Relaxed structures: InAlP2

Films of InAlP2 with (11-20) faces were cut to different thicknesses. Each has the bulk's composition, and bare surfaces. Indices refer to the conventional cell of the ordered crystal (R3m). On the cubic axes of the simpler crystal in which Al and In aren't told apart, (11-20) is of the type {110}. The in-plane lattice was held at the bulk's, and all atoms relaxed.

The (11-20) surface of InAlP2 (R3m), 12.1 Å film, relaxed in PBE:
24
Lattice="7.0253 0 0 -2.3335 6.6133 0 0 0 23.1223" pbc="T T F"
P 5.772 3.188 6.111
P 3.655 0.046 6.489
In -0.946 5.58 6.844
Al 3.806 2.324 7.055
In -0.061 2.529 8.317
P 6.845 0.005 8.524
Al 2.261 5.863 8.526
P 2.361 3.421 8.589
P 5.702 3.301 10.446
P 3.551 0.091 10.563
Al 3.45 2.53 10.582
In -1.225 5.843 10.61
In -0.058 2.537 12.513
Al 2.283 5.837 12.541
P 2.384 3.398 12.56
P 4.535 6.607 12.677
P 3.528 0.114 14.534
Al 3.427 2.556 14.597
P 5.678 3.312 14.598
In -1.228 5.836 14.806
Al 2.639 5.63 16.067
In 0.221 2.273 16.278
P 2.488 3.352 16.633
P 4.605 6.494 17.012

The (11-20) surface of InAlP2 (R3m), 16.2 Å film, relaxed in PBE:
32
Lattice="7.0253 0 0 -2.3335 6.6133 0 0 0 27.1712" pbc="T T F"
P 5.781 3.17 6.105
P 3.671 0.034 6.508
In -0.932 5.564 6.827
Al 3.82 2.314 7.069
In -0.047 2.518 8.312
Al 2.273 5.851 8.547
P 4.523 6.607 8.497
P 2.375 3.408 8.61
P 5.72 3.287 10.441
P 3.571 0.076 10.593
Al 3.47 2.515 10.602
In -1.202 5.829 10.565
In -0.037 2.525 12.509
P 2.398 3.388 12.586
Al 2.301 5.825 12.586
P 4.541 6.608 12.605
P 3.565 0.081 14.585
Al 3.468 2.518 14.585
P 5.707 3.301 14.567
In -1.204 5.832 14.662
In -0.035 2.522 16.607
P 2.404 3.382 16.578
Al 2.303 5.822 16.569
P 4.553 6.594 16.73
P 3.541 0.101 18.561
Al 3.44 2.544 18.624
P 5.69 3.301 18.674
In -1.213 5.825 18.859
Al 2.653 5.621 20.102
In 0.235 2.257 20.344
P 2.504 3.341 20.663
P 4.614 6.477 21.067
